Relaxed structures: RuO2

The amount of Bi in RuO2 was varied, by putting it in place of one Ru atom in cells of 24 and 12 atoms. In each cell the atoms and the lattice relaxed.

RuO2 (Pa-3), relaxed in vdW-DF3-opt1 (Quantum ESPRESSO):
{"group": "Pa-3", "cell": {"a": 4.838}, "sites": [["O", "8c", 0.1486, 0.6486, 0.8514], ["Ru", "4a", 0, 0, 0]]}

RuO2 (Pa-3), relaxed in HSE06 (our DFT code):
{"group": "Pa-3", "cell": {"a": 4.803}, "sites": [["O", "8c", 0.1479, 0.6479, 0.8521], ["Ru", "4a", 0, 0, 0]]}

RuO2 (Pa-3), relaxed in HISS (our DFT code):
{"group": "Pa-3", "cell": {"a": 4.784}, "sites": [["O", "8c", 0.1475, 0.6475, 0.8525], ["Ru", "4a", 0, 0, 0]]}

Bi substituting for Ru in RuO2 (Pa-3), 12.5% Bi, relaxed in r2SCAN (our DFT code):
{"group": "R-3", "cell": {"a": 7.044, "c": 16.759}, "sites": [["Bi", "3a", 0, 0, 0], ["O", "6c", 0, 0, 0.1651], ["O", "6c", 0, 0, 0.3274], ["O", "18f", 0.0245, 0.7594, 0.4416], ["O", "18f", 0.0345, 0.6257, 0.604], ["Ru", "3b", 0, 0, 0.5], ["Ru", "9d", 0, 0.5, 0.5], ["Ru", "9e", 0, 0.5, 0]]}

Bi substituting for Ru in RuO2 (Pa-3), 12.5% Bi, relaxed in PBEsol (our DFT code):
{"group": "R-3", "cell": {"a": 7.009, "c": 16.733}, "sites": [["Bi", "3a", 0, 0, 0], ["O", "6c", 0, 0, 0.1653], ["O", "6c", 0, 0, 0.3274], ["O", "18f", 0.024, 0.7596, 0.4416], ["O", "18f", 0.0337, 0.6257, 0.6035], ["Ru", "3b", 0, 0, 0.5], ["Ru", "9d", 0, 0.5, 0.5], ["Ru", "9e", 0, 0.5, 0]]}

Bi substituting for Ru in RuO2 (Pa-3), 12.5% Bi, relaxed in vdW-DF3-opt1 (Quantum ESPRESSO):
{"group": "R-3", "cell": {"a": 7.036, "c": 16.809}, "sites": [["Bi", "3a", 0, 0, 0], ["O", "6c", 0, 0, 0.1659], ["O", "6c", 0, 0, 0.327], ["O", "18f", 0.0233, 0.7593, 0.4415], ["O", "18f", 0.0345, 0.6268, 0.6034], ["Ru", "3b", 0, 0, 0.5], ["Ru", "9d", 0, 0.5, 0.5], ["Ru", "9e", 0, 0.5, 0]]}

Bi substituting for Ru in RuO2 (Pa-3), 12.5% Bi, relaxed in HSE06 (our DFT code):
{"group": "R-3", "cell": {"a": 7.004, "c": 16.593}, "sites": [["Bi", "3a", 0, 0, 0], ["O", "6c", 0, 0, 0.1649], ["O", "6c", 0, 0, 0.3266], ["O", "18f", 0.0244, 0.7604, 0.4413], ["O", "18f", 0.0351, 0.6258, 0.6037], ["Ru", "3b", 0, 0, 0.5], ["Ru", "9d", 0, 0.5, 0.5], ["Ru", "9e", 0, 0.5, 0]]}

Bi substituting for Ru in RuO2 (Pa-3), 12.5% Bi, relaxed in HISS (our DFT code):
{"group": "R-3", "cell": {"a": 7.049, "c": 16.217}, "sites": [["Bi", "3a", 0, 0, 0], ["O", "6c", 0, 0, 0.158], ["O", "6c", 0, 0, 0.3224], ["O", "18f", 0.0328, 0.7654, 0.4408], ["O", "18f", 0.0423, 0.6238, 0.6044], ["Ru", "3b", 0, 0, 0.5], ["Ru", "9d", 0, 0.5, 0.5], ["Ru", "9e", 0, 0.5, 0]]}

Bi substituting for Ru in RuO2 (Pa-3), 25% Bi, relaxed in r2SCAN (our DFT code):
{"group": "R-3", "cell": {"a": 7.345, "c": 8.252}, "sites": [["Bi", "3a", 0, 0, 0], ["O", "6c", 0, 0, 0.3157], ["O", "18f", 0.0315, 0.7302, 0.1259], ["Ru", "9e", 0, 0.5, 0]]}

Bi substituting for Ru in RuO2 (Pa-3), 25% Bi, relaxed in PBEsol (our DFT code):
{"group": "R-3", "cell": {"a": 7.3, "c": 8.259}, "sites": [["Bi", "3a", 0, 0, 0], ["O", "6c", 0, 0, 0.3165], ["O", "18f", 0.0306, 0.7293, 0.1274], ["Ru", "9e", 0, 0.5, 0]]}

Bi substituting for Ru in RuO2 (Pa-3), 25% Bi, relaxed in vdW-DF3-opt1 (Quantum ESPRESSO):
{"group": "R-3", "cell": {"a": 7.322, "c": 8.299}, "sites": [["Bi", "3a", 0, 0, 0], ["O", "6c", 0, 0, 0.318], ["O", "18f", 0.0294, 0.7291, 0.1275], ["Ru", "9e", 0, 0.5, 0]]}

Bi substituting for Ru in RuO2 (Pa-3), 25% Bi, relaxed in HSE06 (our DFT code):
{"group": "R-3", "cell": {"a": 7.375, "c": 8.075}, "sites": [["Bi", "3a", 0, 0, 0], ["O", "6c", 0, 0, 0.3144], ["O", "18f", 0.0322, 0.631, 0.7931], ["Ru", "9e", 0, 0.5, 0]]}

Bi substituting for Ru in RuO2 (Pa-3), 25% Bi, relaxed in HISS (our DFT code):
{"group": "R-3", "cell": {"a": 7.388, "c": 7.973}, "sites": [["Bi", "3a", 0, 0, 0], ["O", "6c", 0, 0, 0.3144], ["O", "18f", 0.034, 0.6292, 0.7925], ["Ru", "9e", 0, 0.5, 0]]}
